Relaxed structures from a DFT study of Ge on Zr's site in Pb2ZrTiO6 (R3m)

They can include metastable forms and reference structures, such as a clean host or a free molecule. Learned potentials proposed many of the starting structures, and made any amorphous part.

A periodic cell (GeO36Pb12Ti6Zr5, charge +4), relaxed in HSE06:
60
Lattice="5.7339 -6.621 -4.7477 -2.867 8.2762 -4.7477 5.7339 6.621 4.7477" pbc="T T T"
O 1.575 2.601 -7.578
Ti 2.726 1.654 -6.306
O 4.4 0.593 -5.611
O 3.111 3.273 -5.38
O 6.008 -1.795 -5.253
O 1.291 5.587 -5.322
O 7.04 5.628 -5.277
O 4.249 5.865 -5.264
Pb 2.895 -1.624 -4.813
Pb 5.719 3.445 -4.796
Zr 5.717 -0.093 -3.887
Zr 2.869 4.865 -3.92
Zr 8.677 5.03 -3.849
O -1.183 8.758 -3.121
O 1.396 9.156 -2.995
O 4.328 -1.153 -2.932
O 4.958 1.615 -2.938
O 1.766 3.403 -2.906
O 8.341 6.732 -2.889
O 7.303 -0.768 -2.806
O 1.762 -0.245 -2.849
O 7.155 3.911 -2.808
O -1.148 4.289 -2.83
O 4.49 4.383 -2.813
O 2.113 6.513 -2.846
O 4.213 8.864 -2.835
Pb 5.802 6.614 -2.567
Pb 5.915 -3.336 -2.537
Pb 8.598 1.706 -2.46
Pb 2.875 1.595 -2.256
Pb 0.231 7.312 -2.326
Ti 2.912 -1.788 -1.503
Ti -0.104 3.315 -1.485
Ti 5.759 3.429 -1.452
Ti 8.565 -1.535 -1.403
Ti 3.022 8.365 -1.377
O 3.171 0.096 -0.618
O 1.462 2.149 -0.561
O 6.998 2.312 -0.573
O 4.117 2.566 -0.55
O 8.696 -0.019 -0.469
O 9.95 2.646 -0.516
O 4.254 7.366 -0.535
O 7.164 7.587 -0.549
O 1.372 7.684 -0.495
O 3.057 9.919 -0.48
O 4.248 12.638 -0.514
O 5.882 4.907 -0.434
Pb 0.104 -0.004 -0.167
Pb 5.61 0.113 -0.151
Pb 2.809 4.802 -0.073
Pb 5.753 9.891 -0.017
Ge 2.87 1.648 0.719
Zr 8.528 1.688 0.938
Zr 5.684 6.65 0.935
O 2.709 3.175 1.701
O 8.276 3.478 1.865
O 5.381 8.36 1.916
O 4.336 5.564 1.977
Pb 5.381 3.298 2.243

A periodic cell (GeO36Pb12Ti6Zr5, charge +3, net moment 1 μB), relaxed in HSE06:
60
Lattice="5.7339 -6.621 -4.7477 -2.867 8.2762 -4.7477 5.7339 6.621 4.7477" pbc="T T T"
O 4.552 2.308 -7.8
O 1.68 2.552 -7.735
Ti 2.767 1.616 -6.223
O 4.176 0.607 -5.373
O 3.105 3.267 -5.393
O 5.85 -1.744 -5.324
O 7.048 5.623 -5.29
O 4.285 5.785 -5.314
O 1.26 5.707 -5.143
Pb 2.854 -1.463 -4.837
Pb 5.617 3.324 -4.847
Pb -2.522 8.311 -4.718
Zr 5.701 -0.089 -3.881
Zr 2.922 4.93 -3.872
Zr 8.522 4.991 -3.894
O -1.177 4.339 -2.961
O 4.271 -1.11 -2.852
O 1.745 -0.136 -2.859
O 5.025 1.618 -2.866
O 8.546 6.739 -2.886
O 4.368 8.926 -2.856
O 1.657 9.234 -2.937
O 7.252 -0.857 -2.821
O 1.8 3.479 -2.845
O 7.196 3.885 -2.772
O 4.546 4.286 -2.846
O 2.786 6.659 -2.806
Pb 6.086 -3.437 -2.552
Pb 8.523 1.678 -2.511
Pb -0.138 6.633 -2.523
Pb 5.578 6.75 -2.549
Pb 2.875 1.672 -2.201
Ti 3.01 -1.765 -1.526
Ti -0.188 3.278 -1.533
Ti 5.755 3.426 -1.454
Ti 2.822 8.194 -1.456
Ti 8.634 -1.548 -1.428
O 1.099 2.114 -0.701
O 9.798 2.696 -0.635
O 4.235 7.373 -0.569
O 7.07 7.58 -0.617
O 3.074 9.951 -0.555
O 4.17 12.85 -0.556
O 8.672 -0.033 -0.497
O 3.116 0.234 -0.517
O 6.946 2.309 -0.526
O 4.03 2.627 -0.536
O 1.392 7.607 -0.457
O 5.834 4.903 -0.413
Pb 5.789 0.03 -0.076
Pb 5.587 9.871 -0.122
Pb 2.853 4.797 -0.036
Ge 3.092 1.535 0.898
Zr 8.617 1.712 0.895
Zr 5.648 6.673 0.907
O 2.718 3.136 1.678
O 5.263 8.433 1.785
O 4.275 5.61 1.946
O 8.333 3.442 2.01
Pb 5.627 3.214 2.283

A periodic cell (GeO36Pb12Ti6Zr5, charge +4), relaxed in HSE06:
60
Lattice="5.7339 -6.621 -4.7477 -2.867 8.2762 -4.7477 5.7339 6.621 4.7477" pbc="T T T"
O 3.988 2.682 -7.703
O 3.592 -0.077 -7.639
Ti 2.822 1.762 -6.229
O 4.496 1.063 -5.406
O 2.599 3.321 -5.35
O 1.528 6.14 -5.369
O 4.397 5.636 -5.251
O 7.206 5.856 -5.271
O 5.387 -1.608 -5.22
Pb 5.78 3.377 -4.859
Zr 8.654 4.886 -3.938
Zr 2.769 5.097 -3.913
Zr 5.787 0.104 -3.78
Ge -0.158 9.62 -3.68
O 0.716 1.74 -2.968
O 6.125 1.869 -2.917
O 3.737 3.615 -2.876
O 0.931 4.882 -2.883
O 0.999 8.472 -2.925
O 7.162 8.773 -2.871
O 3.188 -3.175 -2.847
O 7.149 -1.012 -2.759
O 3.95 -0.079 -2.81
O 7.005 4.368 -2.845
O 3.158 6.726 -2.81
O 4.103 9.244 -2.774
Pb 5.916 -3.293 -2.52
Pb 8.641 1.633 -2.497
Pb 5.81 6.561 -2.498
Pb 2.849 1.756 -2.173
Pb -0.056 6.648 -2.205
Ti 2.807 -1.848 -1.613
Ti 8.594 -1.53 -1.366
Ti 5.918 3.251 -1.444
Ti -0.124 3.414 -1.45
Ti 2.991 8.16 -1.432
O 1.516 2.912 -0.782
O 4.53 2.303 -0.705
O 1.48 7.197 -0.617
O 7.345 7.243 -0.645
O 2.603 9.848 -0.581
O 4.444 12.199 -0.617
O 2.534 0.412 -0.478
O 10.212 2.298 -0.527
O 7.33 2.615 -0.508
O 5.628 4.946 -0.535
O 8.478 -0.037 -0.428
O 4.359 7.64 -0.38
Pb 8.571 5.122 -0.157
Pb 5.554 0.017 -0.107
Pb 2.943 4.696 -0.09
Pb 5.746 9.82 -0.081
Zr 5.775 6.512 0.913
Zr 8.587 1.628 0.962
O 3.072 2.965 1.644
O 4.261 10.29 1.832
O 7.188 5.539 1.915
O 4.211 5.798 1.999
Pb 5.538 3.238 2.235
Pb 5.729 6.666 4.623

A periodic cell (GeO36Pb12Ti6Zr5, charge +2), relaxed in DD-RSH-CAM:
60
Lattice="5.7339 -6.621 -4.7477 -2.867 8.2762 -4.7477 5.7339 6.621 4.7477" pbc="T T T"
O 4.391 2.434 -7.645
Ti 2.865 1.654 -6.152
O 5.78 -1.663 -5.333
O 4.307 0.869 -5.307
O 2.856 3.304 -5.262
O 1.368 5.73 -5.275
O 4.193 5.908 -5.277
O 7.048 5.793 -5.204
Pb 5.81 3.174 -4.797
Pb -2.674 8.146 -4.76
Pb 0.236 3.306 -4.709
Zr 5.652 -0.018 -3.893
Zr 8.677 4.886 -3.911
Zr 2.96 4.957 -3.78
O 7.255 -0.74 -2.912
O 5.845 1.758 -2.923
O 8.573 6.667 -2.869
O 2.737 6.819 -2.876
O 4.089 9.095 -2.869
O 4.241 -0.962 -2.83
O 0.148 1.712 -2.766
O 1.388 4.115 -2.842
O 4.417 4.094 -2.776
O 7.105 4.121 -2.838
O 7.257 9.007 -2.809
Pb 8.394 1.463 -2.456
Pb 6.085 6.558 -2.474
Pb 0.125 6.531 -2.431
Pb 5.602 -3.208 -2.317
Pb 2.763 1.569 -2.303
Ti 5.877 3.407 -1.551
Ti 2.849 -1.677 -1.475
Ti -0.138 3.294 -1.501
Ti 8.645 -1.703 -1.439
Ti 3.057 8.178 -1.411
O 2.663 -0.124 -0.658
O 1.425 7.519 -0.669
O 7.144 2.473 -0.565
O 4.239 2.576 -0.608
O 5.868 4.971 -0.557
O 2.761 9.889 -0.617
O 4.241 12.351 -0.564
O 8.487 -0.024 -0.541
O 10.063 2.489 -0.49
O 7.22 7.46 -0.522
O 1.49 2.476 -0.444
O 4.303 7.414 -0.447
Pb 5.886 -0.135 -0.118
Pb 8.548 4.878 0.012
Pb 2.77 5.016 0.02
O 4.134 1.771 0.568
Zr 8.662 1.573 0.895
Ge 2.382 2.004 0.994
Zr 5.723 6.573 0.963
O 7.235 5.643 1.845
O 8.506 3.321 1.872
O 2.608 3.455 1.933
O 4.204 5.7 1.945
O 4.413 10.653 1.925
Pb 5.951 3.203 2.242

A periodic cell (GeO36Pb12Ti6Zr5, charge +1, net moment 1 μB), relaxed in DD-RSH-CAM:
60
Lattice="5.7339 -6.621 -4.7477 -2.867 8.2762 -4.7477 5.7339 6.621 4.7477" pbc="T T T"
O 4.219 2.372 -7.757
Ti 2.845 1.676 -6.215
O 4.321 0.852 -5.358
O 7.1 5.69 -5.393
O 5.813 -1.719 -5.285
O 2.854 3.321 -5.326
O 4.314 5.794 -5.338
O 1.465 5.876 -5.303
Pb 2.906 -1.591 -4.701
Pb 0.144 3.215 -4.694
Pb 5.735 3.354 -4.713
Zr 5.79 0.029 -3.868
Zr 8.685 5.009 -3.939
Zr 2.894 5.015 -3.841
O 1.251 9.156 -3.073
O 7.296 -0.948 -2.874
O 4.296 -0.822 -2.874
O 5.847 1.769 -2.867
O 1.405 4.058 -2.868
O 7.177 4.094 -2.925
O 4.457 4.174 -2.865
O 8.489 6.702 -2.889
O 4.085 9.141 -2.863
O 7.214 9.086 -2.862
O 1.605 -0.797 -2.833
O 2.821 6.78 -2.849
Pb 2.163 11.195 -2.459
Pb 5.706 -3.245 -2.384
Pb 2.748 1.569 -2.414
Pb 8.563 1.932 -2.415
Pb 5.964 6.506 -2.419
Pb 0.042 6.866 -2.438
Ti 2.818 -1.724 -1.489
Ti 5.746 3.324 -1.486
Ti -0.04 3.355 -1.488
Ti 3.011 8.138 -1.467
Ti 8.517 -1.494 -1.448
O 2.773 9.943 -0.676
O 4.45 2.546 -0.56
O 7.26 2.541 -0.582
O 5.859 5.011 -0.583
O 1.455 7.482 -0.613
O 8.61 -0.008 -0.499
O 2.906 0.145 -0.523
O 1.538 2.409 -0.514
O 10.106 2.475 -0.546
O 4.322 7.461 -0.495
O 7.221 7.489 -0.544
O 4.401 12.497 -0.457
Pb 5.473 0.101 -0.085
Pb 11.348 0.092 -0.008
Pb 2.8 4.719 -0.037
Ge 2.618 1.51 0.766
Zr 8.499 1.693 0.958
Zr 5.697 6.505 0.959
O 2.879 3.11 1.652
O 8.647 3.457 1.937
O 4.241 5.536 1.893
O 5.828 8.31 1.885
O 4.375 10.628 1.902

A periodic cell (GeO36Pb12Ti6Zr5), relaxed in DD-RSH-CAM:
60
Lattice="5.7339 -6.621 -4.7477 -2.867 8.2762 -4.7477 5.7339 6.621 4.7477" pbc="T T T"
O 4.366 2.482 -7.825
Pb 3.152 4.83 -7.21
Ti 2.763 1.599 -6.186
O 4.295 0.854 -5.361
O 2.891 3.304 -5.333
O 7.108 5.728 -5.337
O 4.341 5.751 -5.344
O 1.415 5.881 -5.268
O 5.751 -1.724 -5.25
Pb 2.948 -1.632 -4.693
Pb 5.734 3.363 -4.741
Zr 5.808 0.002 -3.862
Zr 2.819 4.968 -3.877
Zr 8.612 5.042 -3.906
O 1.373 9.112 -3.078
O 7.27 -0.947 -2.857
O 4.22 -0.768 -2.897
O 5.73 1.767 -2.867
O 1.325 4.07 -2.868
O 7.11 4.106 -2.871
O 4.405 4.185 -2.877
O 2.883 6.745 -2.881
O 8.587 6.758 -2.872
O 4.176 9.093 -2.842
O 7.293 9.105 -2.843
Pb -0.015 6.969 -2.478
Pb 2.52 11.375 -2.496
Pb 2.884 1.502 -2.446
Pb 8.679 1.939 -2.407
Pb 5.675 6.409 -2.419
Ti 2.865 -1.743 -1.489
Ti 5.719 3.25 -1.477
Ti 0.052 3.348 -1.453
Ti 8.588 -1.505 -1.414
Ti 2.963 8.219 -1.443
O 2.878 0.146 -0.557
O 1.458 2.444 -0.561
O 4.278 2.463 -0.572
O 10.035 2.491 -0.551
O 5.7 4.947 -0.568
O 1.415 7.495 -0.615
O 2.826 9.906 -0.598
O 8.601 -0.016 -0.464
O 7.148 2.506 -0.548
O 4.291 7.449 -0.524
O 7.18 7.442 -0.513
O 4.367 12.477 -0.484
Pb 5.634 0.019 -0.008
Pb 0.086 0.116 0
Pb 2.865 4.783 0.001
Pb 5.712 9.896 0.075
Ge 2.861 1.591 0.71
Zr 8.6 1.665 0.965
Zr 5.703 6.539 0.955
O 2.878 3.164 1.627
O 8.628 3.449 1.923
O 4.2 5.626 1.915
O 7.277 5.803 1.906
O 5.691 8.326 1.871
O 4.305 10.627 1.875

A periodic cell (GeO36Pb12Ti6Zr5, charge -1, net moment 1 μB), relaxed in DD-RSH-CAM:
60
Lattice="5.7339 -6.621 -4.7477 -2.867 8.2762 -4.7477 5.7339 6.621 4.7477" pbc="T T T"
O 2.984 0.134 -7.575
O 4.381 2.462 -7.603
Ti 2.787 1.627 -6.178
O 5.672 -1.636 -5.333
O 4.316 0.844 -5.308
O 2.951 3.314 -5.308
O 1.437 5.755 -5.325
O 4.312 5.818 -5.316
O 7.158 5.807 -5.3
Pb 5.665 3.306 -4.7
Pb 2.859 8.357 -4.664
Zr 2.797 4.948 -3.882
Zr 8.567 5.071 -3.885
Zr 5.737 -0.011 -3.846
Ge 0.099 9.931 -3.501
O 7.222 -0.968 -2.882
O 4.196 -0.919 -2.889
O 5.737 1.758 -2.888
O 1.305 4.081 -2.879
O 7.13 4.075 -2.895
O 4.424 4.205 -2.908
O 2.922 6.721 -2.898
O 4.223 9.067 -2.896
O 1.497 9.048 -2.801
O 7.348 9.102 -2.837
Pb 5.483 6.514 -2.458
Pb 5.927 -3.325 -2.394
Pb 8.619 1.836 -2.428
Pb -0.101 6.726 -2.372
Pb 2.889 1.662 -2.14
Ti 2.931 -1.728 -1.524
Ti 5.79 3.326 -1.491
Ti -0.054 3.379 -1.518
Ti 8.635 -1.597 -1.436
Ti 2.844 8.278 -1.42
O 2.761 -0.148 -0.665
O 8.58 -0.008 -0.559
O 1.243 2.473 -0.64
O 7.172 2.501 -0.567
O 9.957 2.526 -0.596
O 4.382 2.58 -0.646
O 5.743 5.004 -0.618
O 1.441 7.435 -0.55
O 4.285 7.416 -0.596
O 4.306 12.328 -0.601
O 7.202 7.48 -0.499
O 2.915 9.876 -0.534
Pb 0.333 0.2 -0.016
Pb 8.587 4.954 0.018
Pb 5.635 9.915 0.022
Pb 2.865 4.789 0.075
Zr 8.687 1.608 0.892
Zr 5.699 6.602 0.883
O 8.537 3.37 1.84
O 7.158 5.639 1.844
O 5.599 8.348 1.841
O 4.326 10.694 1.832
O 2.809 3.298 1.937
O 4.187 5.643 1.85
Pb 5.893 3.37 2.319
